Relaxed structures: SnH2F2

Sheets with different numbers of (001) layers were taken from layered SnH2F2, stacked as in the bulk. Indices refer to the conventional cell of the ordered crystal (P21). Each sheet stands free in vacuum, and its atoms and in-plane lattice relaxed.

A sheet of SnH2F2 (P21), 2 layers, relaxed in rVV10:
20
Lattice="5.2103 0 0 0 5.1625 0 0 0 24.3333" pbc="T T F"
H 0.651 2.579 5.974
H 0.425 2.369 6.657
Sn 2.579 4.603 8.362
F 0.765 0.813 8.758
F 4.264 3.117 8.827
F 1.672 3.43 9.868
F 3.362 0.572 9.967
Sn 5.169 1.957 10.348
H 3.086 3.873 11.799
H 0.916 4.583 11.922
H 3.522 3.897 12.411
H 0.481 4.607 12.534
Sn 2.564 1.361 13.985
F 0.757 2.746 14.367
F 4.277 5.05 14.466
F 1.659 0.201 15.506
F 3.37 2.505 15.576
Sn 5.184 3.878 15.971
H 3.03 0.949 17.676
H 3.256 0.739 18.359
